Relaxed structures: HfRh3

Films of HfRh3 with (111) faces were cut to different thicknesses. Each has the bulk's composition, and bare surfaces. The in-plane lattice was held at the bulk's, and all atoms relaxed.

HfRh3 (Pm-3m), relaxed in r2SCAN+D3(BJ):
{"group": "Pm-3m", "cell": {"a": 3.899}, "sites": [["Hf", "1a", 0, 0, 0], ["Rh", "3c", 0, 0.5, 0.5]]}

The (111) surface of HfRh3 (Pm-3m), 4.5 Å film, relaxed in r2SCAN:
8
Lattice="5.5373 0 0 -2.7686 4.7954 0 0 0 15.2484" pbc="T T F"
Rh 0 1.636 6.564
Hf 2.769 1.598 6.561
Rh -1.352 3.977 6.564
Rh 1.352 3.977 6.564
Rh 1.417 0.818 8.685
Rh 4.12 0.818 8.685
Hf 0 3.197 8.687
Rh 2.769 3.159 8.685

The (111) surface of HfRh3 (Pm-3m), 4.5 Å film, relaxed in PBEsol:
8
Lattice="5.5075 0 0 -2.7538 4.7697 0 0 0 15.2484" pbc="T T F"
Hf 2.754 1.59 6.538
Rh 0 1.631 6.577
Rh -1.341 3.954 6.577
Rh 1.341 3.954 6.577
Rh 1.412 0.815 8.672
Rh 4.095 0.815 8.672
Rh 2.754 3.139 8.672
Hf 0 3.18 8.711

The (111) surface of HfRh3 (Pm-3m), 6.7 Å film, relaxed in r2SCAN:
12
Lattice="5.5373 0 0 -2.7686 4.7954 0 0 0 17.4969" pbc="T T F"
Rh 0 1.6 6.549
Rh -1.383 3.996 6.549
Rh 1.383 3.996 6.549
Hf 2.769 1.598 6.579
Rh 1.384 0.799 8.748
Rh 4.153 0.799 8.748
Hf 0 3.197 8.748
Rh 2.769 3.197 8.748
Hf 0 0 10.917
Rh -1.383 2.398 10.948
Rh 1.383 2.398 10.948
Rh 0 4.794 10.948

The (111) surface of HfRh3 (Pm-3m), 6.7 Å film, relaxed in PBEsol:
12
Lattice="5.5075 0 0 -2.7538 4.7697 0 0 0 17.4969" pbc="T T F"
Rh 0 1.59 6.563
Hf 2.754 1.59 6.573
Rh -1.376 3.974 6.563
Rh 1.376 3.974 6.563
Rh 1.377 0.795 8.748
Rh 4.131 0.795 8.748
Hf 0 3.18 8.748
Rh 2.754 3.18 8.748
Hf 0 0 10.924
Rh -1.376 2.385 10.934
Rh 1.376 2.385 10.934
Rh 0 4.769 10.934

The (111) surface of HfRh3 (Pm-3m), 9.0 Å film, relaxed in r2SCAN:
16
Lattice="5.5373 0 0 -2.7686 4.7954 0 0 0 19.7453" pbc="T T F"
Rh 0 1.597 6.535
Rh -1.385 3.997 6.535
Rh 1.385 3.997 6.535
Hf 2.769 1.598 6.601
Hf 0 3.197 8.696
Rh 1.391 0.803 8.755
Rh 4.146 0.803 8.755
Rh 2.769 3.189 8.755
Hf 0 0 11.049
Rh 2.769 0.008 10.99
Rh 1.391 2.394 10.99
Rh 4.146 2.394 10.99
Hf 2.769 1.598 13.144
Rh 0 1.599 13.211
Rh -1.383 3.996 13.211
Rh 1.383 3.996 13.211

The (111) surface of HfRh3 (Pm-3m), 9.0 Å film, relaxed in PBEsol:
16
Lattice="5.5075 0 0 -2.7538 4.7697 0 0 0 19.7453" pbc="T T F"
Rh 0 1.589 6.558
Hf 2.754 1.59 6.594
Rh -1.378 3.975 6.558
Rh 1.378 3.975 6.558
Hf 0 3.18 8.715
Rh 1.387 0.801 8.758
Rh 4.121 0.801 8.758
Rh 2.754 3.168 8.758
Hf 0 0 11.03
Rh 2.754 0.011 10.988
Rh 1.387 2.379 10.988
Rh 4.121 2.379 10.988
Rh 0 1.591 13.187
Hf 2.754 1.59 13.151
Rh -1.376 3.974 13.187
Rh 1.376 3.974 13.187

The (111) surface of HfRh3 (Pm-3m), 11.2 Å film, relaxed in r2SCAN:
20
Lattice="5.5373 0 0 -2.7686 4.7954 0 0 0 21.9938" pbc="T T F"
Rh 0 1.605 6.529
Rh -1.378 3.993 6.529
Rh 1.378 3.993 6.529
Hf 2.769 1.598 6.588
Rh 1.394 0.805 8.736
Rh 4.143 0.805 8.736
Hf 0 3.197 8.733
Rh 2.769 3.185 8.736
Hf 0 0 10.997
Rh 2.769 0 10.997
Rh -1.384 2.398 10.997
Rh 1.384 2.398 10.997
Rh 0 1.61 13.258
Hf 2.769 1.598 13.261
Rh -1.374 3.99 13.258
Rh 1.374 3.99 13.258
Hf 0 3.197 15.406
Rh 1.39 0.803 15.465
Rh 4.147 0.803 15.465
Rh 2.769 3.19 15.465

The (111) surface of HfRh3 (Pm-3m), 11.2 Å film, relaxed in PBEsol:
20
Lattice="5.5075 0 0 -2.7538 4.7697 0 0 0 21.9938" pbc="T T F"
Rh 0 1.595 6.557
Hf 2.754 1.59 6.591
Rh -1.373 3.972 6.557
Rh 1.373 3.972 6.557
Rh 1.389 0.802 8.747
Rh 4.119 0.802 8.747
Hf 0 3.18 8.749
Rh 2.754 3.166 8.747
Hf 0 0 10.997
Rh 2.754 0 10.997
Rh -1.377 2.385 10.997
Rh 1.377 2.385 10.997
Rh 0 1.604 13.247
Hf 2.754 1.59 13.244
Rh -1.365 3.968 13.247
Rh 1.365 3.968 13.247
Rh 1.381 0.797 15.437
Rh 4.127 0.797 15.437
Hf 0 3.18 15.403
Rh 2.754 3.175 15.437

The (111) surface of HfRh3 (Pm-3m), 11.2 Å film, relaxed in r2SCAN+D3(BJ):
20
Lattice="5.5142 0 0 -2.7571 4.7755 0 0 0 21.9938" pbc="T T F"
Rh 0 1.598 6.534
Rh -1.373 3.976 6.534
Rh 1.373 3.976 6.534
Hf 2.757 1.592 6.591
Rh 1.388 0.801 8.742
Rh 4.126 0.801 8.742
Hf 0 3.184 8.74
Rh 2.757 3.173 8.742
Hf 0 0 10.997
Rh 2.757 0 10.997
Rh -1.379 2.388 10.997
Rh 1.379 2.388 10.997
Rh 0 1.603 13.251
Hf 2.757 1.592 13.254
Rh -1.369 3.974 13.251
Rh 1.369 3.974 13.251
Hf 0 3.184 15.403
Rh 1.384 0.799 15.46
Rh 4.13 0.799 15.46
Rh 2.757 3.177 15.46
